Monoclinic In3Al2GaP6 from first principles

In3Al2GaP6 was built from InAlP2 (R-3m; itself made from InP by substitution) by replacing 33.3% of the Al by Ga in an ordered pattern.

Method
PBEsol: plane-wave DFT (our DFT code), gave the structure
HSE06: hybrid DFT (our DFT code), relaxed for itself

Computing times, on virtual CPUs of a shared AMD EPYC server
Method | k-points | One run
PBEsol (our DFT code) | 6×6×5 | 53 s on 1 CPU
MS-B86bl (VASP) | 6×6×5 | not given
r2SCAN (our DFT code) | 6×6×5 | 71 s on 1 CPU
HISS (our DFT code) | 6×6×5 | 78 s on 6 CPUs
HSE06 (our DFT code) | 6×6×5 | 74 s on 6 CPUs
One run is the wall time to compute the 12-atom cell from scratch, at fixed geometry with those k-points, plus any analysis of its bands, orbitals and charges, which differs between methods.

PBEsol: This metal's shear constants change too much with the k-mesh or smearing to give. The formation energy's elemental references include orthorhombic P. HSE06 tends to make a metal's bands too wide and its moments too large, so a GGA is often nearer to measurement. The density of states is a broadened average over interpolated bands, and can be 20% or more from the value at the Fermi level itself.

Properties
Property | Method and value
Formation energy (eV/atom) | PBEsol gives −0.132, HSE06 gives −0.114
Volume per atom (Å³) | PBEsol gives 18.21, HSE06 gives 18.35
Bulk modulus (GPa) | PBEsol gives 93
Density of states within 0.4 eV of E_F (states/eV per atom) | PBEsol gives 0.46, HSE06 gives 0.37

It has no band gap in PBEsol, and the states at the Fermi level are mainly P p. It has none in HISS or HSE06 either. The tight-binding model GFN1-xTB has no result, as it failed a test of convergence.

Stability
At 0 K, PBEsol finds no imaginary vibration at the zone centre, though the hybrid HISS in our DFT code finds it unstable, with imaginary vibration at the zone centre (down to 99i cm⁻¹).

Structure
The crystal is monoclinic (C2/m). Its primitive cell in extended XYZ format, in Å:
12
Lattice="-5.6235 -3.2467 0.0128 5.6072 -3.2184 -0.0064 1.8641 1.0762 6.0146" pbc="T T T"
Ga -0.016 -4.313 3.014
Al 1.861 -1.072 3.007
Al -1.877 -1.089 3.014
P -0.012 -2.14 1.672
P -3.739 -2.178 1.678
P 3.711 -2.162 1.66
P -0.004 -0.022 4.349
P 1.881 -3.218 4.355
P -1.901 -3.23 4.355
In -0.02 -6.459 0.006
In 1.864 -3.228 0
In -1.876 -3.243 0.006